Relaxed structures: Ru5Pt

Films of Ru5Pt with (11-20) faces were cut to different thicknesses. Each has the bulk's composition, and bare surfaces. The in-plane lattice was held at the bulk's, and all atoms relaxed.

Ru5Pt (P-6m2), relaxed in r2SCAN:
{"group": "P-6m2", "cell": {"a": 2.715, "c": 12.982}, "sites": [["Pt", "1f", "2/3", "1/3", 0.5], ["Ru", "1c", "1/3", "2/3", 0], ["Ru", "2h", "1/3", "2/3", 0.3238], ["Ru", "2i", "2/3", "1/3", 0.1648]]}

The (11-20) surface of Ru5Pt (P-6m2), 4.1 Å film, relaxed in r2SCAN:
18
Lattice="12.9825 0 0 0 4.7024 0 0 0 15.7027" pbc="T T F"
Pt 6.491 3.995 6.455
Ru 0 0.649 6.636
Ru 4.263 0.609 6.644
Ru 8.72 0.609 6.644
Ru 2.161 4.105 6.643
Ru 10.821 4.105 6.643
Pt 6.491 1.642 7.851
Ru 2.151 1.774 7.851
Ru 10.831 1.774 7.851
Ru 0 3.015 7.851
Ru 4.319 2.987 7.851
Ru 8.663 2.987 7.851
Ru 0 0.649 9.067
Ru 4.263 0.609 9.059
Ru 8.72 0.609 9.059
Ru 2.161 4.105 9.06
Ru 10.821 4.105 9.06
Pt 6.491 3.995 9.248

The (11-20) surface of Ru5Pt (P-6m2), 4.1 Å film, relaxed in PBEsol:
18
Lattice="12.9209 0 0 0 4.6812 0 0 0 15.7027" pbc="T T F"
Pt 6.46 4.009 6.497
Ru 0 0.679 6.621
Ru 2.152 4.044 6.638
Ru 10.769 4.044 6.638
Ru 4.238 0.618 6.654
Ru 8.683 0.618 6.654
Ru 2.098 1.717 7.851
Pt 6.46 1.68 7.851
Ru 10.823 1.717 7.851
Ru 4.254 2.971 7.851
Ru 8.667 2.971 7.851
Ru 0 3.053 7.851
Ru 4.238 0.618 9.048
Ru 8.683 0.618 9.048
Ru 0 0.679 9.082
Ru 2.152 4.044 9.065
Ru 10.769 4.044 9.065
Pt 6.46 4.009 9.206

The (11-20) surface of Ru5Pt (P-6m2), 5.4 Å film, relaxed in r2SCAN:
24
Lattice="12.9825 0 0 0 4.7024 0 0 0 17.0541" pbc="T T F"
Pt 6.491 4.006 6.506
Ru 4.221 0.684 6.647
Ru 8.761 0.684 6.647
Ru 0 0.591 6.664
Ru 2.157 4.06 6.659
Ru 10.826 4.06 6.659
Pt 6.491 1.644 7.75
Ru 2.175 1.672 7.834
Ru 10.807 1.672 7.834
Ru 0 2.983 7.863
Ru 4.261 3.079 7.857
Ru 8.722 3.079 7.857
Ru 0 0.632 9.191
Ru 4.261 0.728 9.197
Ru 8.722 0.728 9.197
Ru 2.175 4.023 9.22
Ru 10.807 4.023 9.22
Pt 6.491 3.996 9.304
Ru 2.157 1.709 10.395
Ru 10.826 1.709 10.395
Ru 0 2.942 10.39
Ru 4.221 3.035 10.407
Ru 8.761 3.035 10.407
Pt 6.491 1.655 10.548

The (11-20) surface of Ru5Pt (P-6m2), 5.4 Å film, relaxed in PBEsol:
24
Lattice="12.9209 0 0 0 4.6812 0 0 0 17.0541" pbc="T T F"
Pt 6.46 3.977 6.524
Ru 0 0.618 6.663
Ru 4.207 0.691 6.651
Ru 8.714 0.691 6.651
Ru 2.147 4.025 6.657
Ru 10.774 4.025 6.657
Pt 6.46 1.627 7.761
Ru 2.159 1.65 7.841
Ru 10.762 1.65 7.841
Ru 0 2.995 7.862
Ru 4.241 3.069 7.857
Ru 8.68 3.069 7.857
Ru 0 0.655 9.193
Ru 4.241 0.728 9.197
Ru 8.68 0.728 9.197
Ru 2.159 3.991 9.213
Ru 10.762 3.991 9.213
Pt 6.46 3.968 9.294
Ru 2.147 1.684 10.397
Ru 10.774 1.684 10.397
Ru 0 2.958 10.391
Ru 4.207 3.031 10.403
Ru 8.714 3.031 10.403
Pt 6.46 1.637 10.53

The (11-20) surface of Ru5Pt (P-6m2), 6.8 Å film, relaxed in r2SCAN:
30
Lattice="12.9825 0 0 0 4.7024 0 0 0 18.4054" pbc="T T F"
Pt 6.491 4.014 6.506
Ru 0 0.692 6.638
Ru 4.202 0.688 6.641
Ru 8.78 0.688 6.641
Ru 2.164 3.992 6.628
Ru 10.819 3.992 6.628
Pt 6.491 1.643 7.76
Ru 2.13 1.651 7.844
Ru 10.853 1.651 7.844
Ru 4.247 3.059 7.832
Ru 8.736 3.059 7.832
Ru 0 3.047 7.855
Ru 0 0.751 9.203
Ru 4.205 0.787 9.203
Ru 8.778 0.787 9.203
Ru 2.17 3.95 9.203
Pt 6.491 3.96 9.203
Ru 10.813 3.95 9.203
Ru 0 3.047 10.55
Pt 6.491 1.643 10.646
Ru 2.13 1.651 10.561
Ru 10.853 1.651 10.561
Ru 4.247 3.059 10.573
Ru 8.736 3.059 10.573
Ru 0 0.692 11.767
Ru 4.202 0.688 11.765
Ru 8.78 0.688 11.765
Ru 2.164 3.992 11.777
Ru 10.819 3.992 11.777
Pt 6.491 4.014 11.9

The (11-20) surface of Ru5Pt (P-6m2), 6.8 Å film, relaxed in PBEsol:
30
Lattice="12.9209 0 0 0 4.6812 0 0 0 18.4054" pbc="T T F"
Pt 6.46 3.991 6.521
Ru 0 0.705 6.641
Ru 4.191 0.703 6.649
Ru 8.73 0.703 6.649
Ru 2.145 3.954 6.635
Ru 10.775 3.954 6.635
Pt 6.46 1.634 7.771
Ru 4.227 3.057 7.836
Ru 8.694 3.057 7.836
Ru 2.123 1.627 7.852
Ru 10.798 1.627 7.852
Ru 0 3.042 7.862
Ru 0 0.747 9.203
Ru 4.196 0.787 9.203
Ru 8.725 0.787 9.203
Ru 2.155 3.926 9.203
Pt 6.46 3.944 9.203
Ru 10.766 3.926 9.203
Ru 0 3.042 10.544
Ru 2.123 1.627 10.554
Pt 6.46 1.634 10.634
Ru 10.798 1.627 10.554
Ru 4.227 3.057 10.57
Ru 8.694 3.057 10.57
Ru 0 0.705 11.764
Ru 4.191 0.703 11.757
Ru 8.73 0.703 11.757
Ru 2.145 3.954 11.771
Ru 10.775 3.954 11.771
Pt 6.46 3.991 11.885

The (11-20) surface of Ru5Pt (P-6m2), 8.1 Å film, relaxed in r2SCAN:
36
Lattice="12.9825 0 0 0 4.7024 0 0 0 19.7568" pbc="T T F"
Pt 6.491 4.026 6.494
Ru 0 0.71 6.635
Ru 4.198 0.713 6.629
Ru 8.785 0.713 6.629
Ru 2.165 3.97 6.602
Ru 10.817 3.97 6.602
Pt 6.491 1.654 7.733
Ru 4.23 3.065 7.837
Ru 8.753 3.065 7.837
Ru 2.132 1.638 7.851
Ru 10.851 1.638 7.851
Ru 0 3.057 7.852
Ru 0 0.752 9.198
Ru 4.215 0.765 9.174
Ru 8.768 0.765 9.174
Ru 2.162 3.936 9.182
Pt 6.491 3.947 9.208
Ru 10.821 3.936 9.182
Pt 6.491 1.596 10.549
Ru 2.162 1.585 10.575
Ru 10.821 1.585 10.575
Ru 0 3.103 10.559
Ru 4.215 3.117 10.582
Ru 8.768 3.117 10.582
Ru 0 0.705 11.905
Ru 4.23 0.714 11.92
Ru 8.753 0.714 11.92
Ru 2.132 3.989 11.906
Ru 10.851 3.989 11.906
Pt 6.491 4.005 12.024
Ru 0 3.061 13.122
Ru 4.198 3.064 13.127
Ru 8.785 3.064 13.127
Ru 2.165 1.619 13.154
Ru 10.817 1.619 13.154
Pt 6.491 1.675 13.262

The (11-20) surface of Ru5Pt (P-6m2), 8.1 Å film, relaxed in PBEsol:
36
Lattice="12.9209 0 0 0 4.6812 0 0 0 19.7568" pbc="T T F"
Pt 6.46 3.995 6.515
Ru 0 0.723 6.641
Ru 4.184 0.72 6.638
Ru 8.737 0.72 6.638
Ru 2.148 3.938 6.615
Ru 10.773 3.938 6.615
Pt 6.46 1.638 7.748
Ru 4.216 3.059 7.844
Ru 8.705 3.059 7.844
Ru 2.124 1.62 7.862
Ru 10.797 1.62 7.862
Ru 0 3.055 7.863
Ru 0 0.754 9.204
Ru 4.203 0.767 9.182
Ru 8.718 0.767 9.182
Ru 2.151 3.914 9.187
Pt 6.46 3.928 9.211
Ru 10.77 3.914 9.187
Pt 6.46 1.588 10.545
Ru 2.151 1.573 10.569
Ru 10.77 1.573 10.569
Ru 0 3.095 10.553
Ru 4.203 3.108 10.575
Ru 8.718 3.108 10.575
Ru 0 0.714 11.894
Ru 4.216 0.719 11.913
Ru 8.705 0.719 11.913
Ru 2.124 3.96 11.895
Ru 10.797 3.96 11.895
Pt 6.46 3.978 12.009
Ru 2.148 1.598 13.142
Ru 10.773 1.598 13.142
Ru 0 3.064 13.115
Ru 4.184 3.061 13.119
Ru 8.737 3.061 13.119
Pt 6.46 1.654 13.241
